Crystal record: HfNbTi2O8 (Pm)

The starting structure is that of TiO2 (P4_2/mnm), with 1/4 of the Ti replaced by Nb and 1/4 of the Ti replaced by Hf in one ordered arrangement.

VASP relaxed the cell in PBE, with PBE PAW potentials (O, Ti_sv, Nb_sv, Hf_pv), a 520 eV cutoff, Gaussian smearing of 0.1 eV. A copy was also relaxed with the machine-learned potential MACE-MPA-0.

Computing times, on virtual CPUs of a shared server
Method | k-points | One run
PBE (VASP) | 6×10×3 | 4.3 min on 8 CPUs
revTPSS (VASP) | 6×10×3 | 8.4 min on 12 CPUs
MACE-MPA-0 | n/a | under 1 s on 1 CPU
One run is the wall time to compute the 12-atom cell from scratch, at fixed geometry with those k-points, plus any analysis of its bands, orbitals and charges, which differs between methods.

The density of states is a broadened average over interpolated bands, and can be 20% or more from the value at the Fermi level itself. The orbitals' densities at the program's own Fermi level add up to more than the PBE density of states. Two such values in three are over 10% too low, and some by half. PBE often misses the gap of magnetic compounds like this one. The spins were started parallel, and another order may lie lower. The k-mesh alone can make changes of about 3% in the density of states, so its trend here is hardly resolved.

The crystal is monoclinic (Pm). Its primitive cell in POSCAR format:
HfNbTi2O8
1.0
4.7513 0 -0.0002
0 3.0681 0
-0.0876 0 9.5129
O Ti Nb Hf
8 2 1 1
Direct
0.7004 0.5 0.3449
0.8088 0 0.1015
0.2048 0 0.3964
0.3119 0.5 0.153
0.7031 0.5 0.8548
0.8017 0 0.5945
0.1871 0 0.9116
0.2932 0.5 0.6491
0.5014 0 0.2387
0.9988 0.5 0.0072
0.9955 0.5 0.49
0.4933 0 0.7583

Property | PBE | MACE-MPA-0
Formation energy (eV/atom) | −3.030 | −3.158
Spin moment per atom (μB) | 0.06 | n/a
Volume per atom (Å³) | 11.56 | 11.70
Density of states within 0.4 eV of E_F (states/eV per atom) | 0.33 | n/a

It has no band gap in PBE, and the states at the Fermi level are mainly Ti d and Nb d.

At 0 K, MACE-MPA-0 finds it unstable, with imaginary vibration at the zone centre (down to 51i cm⁻¹).